Computed properties of Al4SiGeS10 (P1)

This crystal was modelled from In2SnS5 (P1) by replacing Sn by Ge, then replacing 50% of the Ge by Si in an ordered pattern, then replacing In by Al.

r2SCAN: meta-GGA DFT (VASP), gave the structure
HSE06: hybrid DFT (VASP), at the r2SCAN geometry
PBEsol: plane-wave DFT (GPAW), relaxed for itself

Computing times, on virtual CPUs of a shared Intel Xeon server
Method | k-points | One run
r2SCAN (VASP) | 5×4×3 | not given
r2SCAN (GPAW) | 5×4×3 | 12 min on 8 CPUs
PBEsol (GPAW) | 5×4×3 | 4.6 min on 4 CPUs
HSE06 (VASP) | 3×3×2 | not given
One run is the wall time to compute the 16-atom cell from scratch, at fixed geometry with those k-points, plus any analysis of its bands, orbitals and charges, which differs between methods. Semilocal runs correct the energies, forces and stresses of HSE06 (VASP) for a coarse k-mesh, and a single run's time leaves them out.

The formation energy's elemental references include the S8 molecule. The HSE06 k-mesh is coarse, which can put its gap about 0.05 eV off.

Band gap (eV): r2SCAN gives 2.45, HSE06 gives 3.19, PBEsol gives 2.01
Formation energy (eV/atom): r2SCAN gives −0.903, PBEsol gives −0.762
Volume per atom (Å³): r2SCAN gives 24.05, PBEsol gives 23.52
Harmonic-mean electron mass (m_e): r2SCAN gives 1.002, HSE06 gives 0.918, PBEsol gives 1.025

In r2SCAN the gap is indirect; the valence edge is mainly S p; the conduction edge is mainly S p and Ge s.

At 0 K, the machine-learned potential PET-OMat-S finds no imaginary vibration in a supercell of 64 atoms.

The crystal is triclinic, P1 (No. 1), with a = 6.859 Å, b = 6.964 Å, c = 9.756 Å, α = 70.9°, β = 88.3°, γ = 62.1°. Its sites are S (0.242, 0.906, 0.203), (0.734, 0.918, 0.701), (0.536, 0.299, 0.341), (0.045, 0.281, 0.837), (0.672, 0.682, 0.428), (0.188, 0.685, 0.918), (0.142, 0.128, 0.528), (0.653, 0.111, 0.036), (0.774, 0.510, 0.105), (0.251, 0.536, 0.585); Al (0.001, 0.996, 0.002), (0.492, 0.008, 0.502), (0.607, 0.824, 0.168), (0.096, 0.841, 0.660); Si (0.407, 0.593, 0.403); Ge (0.915, 0.582, 0.906).